Computed properties of MnFe3Co10 (Pm)

MnFe3Co10 was modelled from Ru2Co5 (R-3m; itself made from Co by substitution) by replacing Ru by Mn, then replacing 75% of the Mn by Fe in an ordered pattern.

Method
PBEsol: plane-wave DFT, gave the structure
HSE06: hybrid DFT, at the PBEsol geometry
MACE-MPA-0: machine-learned potential, relaxed for itself
r2SCAN: meta-GGA DFT, relaxed for itself

Computing times, on virtual CPUs of a shared Intel Xeon server
Method | k-points | One run
PBEsol | 13×8×2 | 4.3 min on 12 CPUs
r2SCAN | 13×8×2 | 4.8 min on 8 CPUs
HSE06 | 12×8×2 | 15 min on 16 CPUs
MACE-MPA-0 | n/a | under 1 s on 1 CPU
One run is the wall time to compute the 14-atom cell from scratch, at fixed geometry with those k-points, plus any analysis of its bands, orbitals and charges, which differs between methods.

The formation energy's elemental references include antiferromagnetic fcc Mn. HSE06 tends to make a metal's bands too wide and its moments too large, so a GGA is often nearer to measurement. The density of states is a broadened average over interpolated bands, and can be 20% or more from the value at the Fermi level itself. The spins were started parallel, and another order may lie lower.

Properties
Formation energy (eV/atom): MACE-MPA-0 gives 0.056
Spin moment per atom (μB): HSE06 gives 2.16, r2SCAN gives 2.15
Volume per atom (Å³): MACE-MPA-0 gives 11.11
Density of states within 0.4 eV of E_F (states/eV per atom): HSE06 gives 0.29, r2SCAN gives 0.73

Stability
In PBEsol it is unstable against its elements.

Structure
Monoclinic, Pm (No. 6), with a = 4.241 Å, b = 2.443 Å, c = 14.051 Å, β = 95.8°
Co 1a (0.999, 0, 0.9999), 1b (0.500, 1/2, 0.0003), 1b (0.214, 1/2, 0.1433), 1a (0.716, 0, 0.1438), 1a (0.428, 0, 0.2856), 1b (0.929, 1/2, 0.2866), 1a (0.569, 0, 0.7128), 1b (0.072, 1/2, 0.7144), 1b (0.785, 1/2, 0.8567), 1a (0.286, 0, 0.8569)
Mn 1b (0.642, 1/2, 0.4296)
Fe 1a (0.148, 0, 0.4313), 1b (0.357, 1/2, 0.5693), 1a (0.855, 0, 0.5695)